Na3AlF6 (I4/mmm)

This crystal was built from Cs3TlF6 (I4/mmm) by replacing Tl by Al, then replacing Cs by Na.

How was it computed?
VASP relaxed the cell in HSE06, with PBE PAW potentials (F, Na_pv, Al), a 520 eV cutoff, Gaussian smearing of 0.02 eV, 25% exact exchange screened at 0.2 1/Å, and energies, forces and stresses corrected to twice the k-points along each axis by r2SCAN's change. That geometry also served for G0W0@HSE06 (VASP).

Computing times, on virtual CPUs of a shared Intel Xeon server
Method | k-points | One run
HSE06 (VASP) | 3×3×3 | not given
r2SCAN (VASP) | 5×5×5 | not given
rSCAN (GPAW) | 5×5×5 | 4.3 min on 2 CPUs
TASK (VASP) | 5×5×5 | not given
r2SCAN0 (VASP) | 3×3×3 | not given
G0W0@HSE06 (VASP) | 3×3×3 | not given
evGW0@PBEsol (VASP) | 3×3×3 | not given
G0W0+BSE (VASP) | 4×4×4 | not given
One run is the wall time to compute the 10-atom cell from scratch, at fixed geometry with those k-points, plus any analysis of its bands, orbitals and charges, which differs between methods. Semilocal runs correct the energies, forces and stresses of HSE06 (VASP) for a coarse k-mesh, and a single run's time leaves them out. The time of a method with +BSE in its name includes its semilocal bands and screening, but not the run whose gap it borrows.

The cell's proportions changed by 22% as it relaxed. A machine-learned potential finds that this structure, once disturbed, distorts and gains at least 107 meV per atom. The G0W0@HSE06 gap is rough, as its basis and k-mesh aren't fully converged. The HSE06 k-mesh is coarse, which can put its gap about 0.05 eV off.

Where are the atoms?
The crystal is tetragonal (I4/mmm). Its primitive cell in extended XYZ format, in Å:
10
Lattice="-3.0659 3.0659 3.8635 3.0659 -3.0659 3.8635 3.0659 3.0659 -3.8635" pbc="T T T"
F 0 0 2.045
F 0 0 5.682
F 1.266 3.066 0
F 1.8 0 3.864
F 3.066 1.266 0
F 0 1.8 3.864
Na 0 0 0
Na 0 3.066 1.932
Na 3.066 0 1.932
Al 0 0 3.864

What does the calculation predict?
Property | Method and value
Band gap (eV) | HSE06 gives 7.37, G0W0@HSE06 gives 10.26
Formation energy (eV/atom) | HSE06 gives −3.155
Volume per atom (Å³) | HSE06 gives 14.53
Harmonic-mean electron mass (m_e) | HSE06 gives 0.630

In HSE06 the gap is direct; the valence edge is mainly F p; the conduction edge is mainly Na s and F s. The self-consistent evGW0@PBEsol in the program VASP gives a band gap of 10.18 eV. TASK in the program GPAW has no result, as it didn't converge within the allowed steps. Excitons were added by the Bethe-Salpeter equation (G0W0+BSE, in VASP), on PBEsol bands moved rigidly to the gap of G0W0@HSE06. In tests, such excitons' binding energies lay up to 35% above those of published calculations. The ions are held still. In a polar crystal their screening weakens the real binding, at times severalfold if it is well under 1 eV. The equation's k-mesh and limited bands can put its refractive index 5% off, or 10% near the absorption edge. Too narrow a borrowed gap puts the excitons too low by as much, and an index too high. In G0W0+BSE, the lowest direct exciton's binding energy is 2.01 eV and the mean refractive index at 589 nm is 1.30. The binding energy counts from the smallest direct gap, and that exciton is dark or weak.

What has been measured?
A sample of this composition has been made, with a cell that fits P21/c (Parker et al., 2020).

What is known of its stability?
At 0 K, the machine-learned potential PET-MAD-S 1.6 finds it unstable, with imaginary vibration at the zone centre (down to 136i cm⁻¹).